Cu2Ga2SSe3 (C2)

This crystal was derived from Cu2In2SSe3 (C2; itself made from CuInSe2 by substitution) by replacing In by Ga.

LDA: plane-wave DFT (VASP), gave the structure
PET-OMat-S: machine-learned potential, relaxed for itself

Computing times, on virtual CPUs of a shared server
Method | k-points | One run
LDA (VASP) | 8×8×8 | 2.3 min on 8 CPUs
PET-OMat-S | n/a | under 1 s on 1 CPU
One run is the wall time to compute the 8-atom cell from scratch, at fixed geometry with those k-points, plus any analysis of its bands, orbitals and charges, which differs between methods.

The formation energy's elemental references include the S8 molecule.

Band gap (eV): LDA gives 0.39
Formation energy (eV/atom): LDA gives −0.515, PET-OMat-S gives −0.496
Volume per atom (Å³): LDA gives 20.08, PET-OMat-S gives 21.68
Bulk modulus (GPa): PET-OMat-S gives 63
Harmonic-mean electron mass (m_e): LDA gives 0.058
Harmonic-mean hole mass (m_e): LDA gives 0.16

In LDA the gap is direct; the valence edge is mainly Cu d and Se p.

At 0 K, PET-OMat-S finds no imaginary vibration in a supercell of 64 atoms.

The crystal is monoclinic (C2). Its primitive cell in POSCAR format:
Cu2Ga2SSe3
1.0
2.7261 2.7004 5.4094
-2.7261 2.7004 5.4094
0 -5.4399 0.0116
S Cu Se Ga
1 2 3 2
Direct
0.8782 0.1218 0.5
0.232 0.0042 0.8532
0.9958 0.768 0.1468
0.3693 0.6307 0
0.6286 0.8716 0.7615
0.1284 0.3714 0.2385
0.7569 0.4893 0.379
0.5107 0.2431 0.621

Ga has 1 S at 2.30 and 3 Se at 2.40 to 2.41 Å; Cu has 1 S at 2.22 and 3 Se at 2.36 to 2.37 Å.